Relaxed structures: CdZnS2

In CdZnS2, every Zn atom was replaced by Mg, Cu or Hg. Each began in the structure of CdZnS2, and the atoms and the lattice relaxed within its symmetry.

CdZnS2 (R3m), relaxed in PBEsol (VASP):
{"group": "R3m", "cell": {"a": 3.94, "c": 39.235}, "sites": [["Cd", "3a", 0, 0, 0.4208], ["Cd", "3a", 0, 0, 0.998], ["S", "3a", 0, 0, 0.0617], ["S", "3a", 0, 0, 0.4849], ["S", "3a", 0, 0, 0.6392], ["S", "3a", 0, 0, 0.8956], ["Zn", "3a", 0, 0, 0.5802], ["Zn", "3a", 0, 0, 0.8364]]}

CdMgS2 (R3m), relaxed in PBEsol (VASP):
{"group": "R3m", "cell": {"a": 4.074, "c": 39.565}, "sites": [["Cd", "3a", 0, 0, 0.0013], ["Cd", "3a", 0, 0, 0.5817], ["Mg", "3a", 0, 0, 0.1657], ["Mg", "3a", 0, 0, 0.4188], ["S", "3a", 0, 0, 0.1039], ["S", "3a", 0, 0, 0.3568], ["S", "3a", 0, 0, 0.5177], ["S", "3a", 0, 0, 0.9374]]}

CdCuS2 (R3m), relaxed in PBEsol (VASP):
{"group": "R3m", "cell": {"a": 3.831, "c": 38.76}, "sites": [["Cd", "3a", 0, 0, 0.4244], ["Cd", "3a", 0, 0, 0.9979], ["Cu", "3a", 0, 0, 0.578], ["Cu", "3a", 0, 0, 0.8362], ["S", "3a", 0, 0, 0.0617], ["S", "3a", 0, 0, 0.4883], ["S", "3a", 0, 0, 0.6356], ["S", "3a", 0, 0, 0.8947]]}
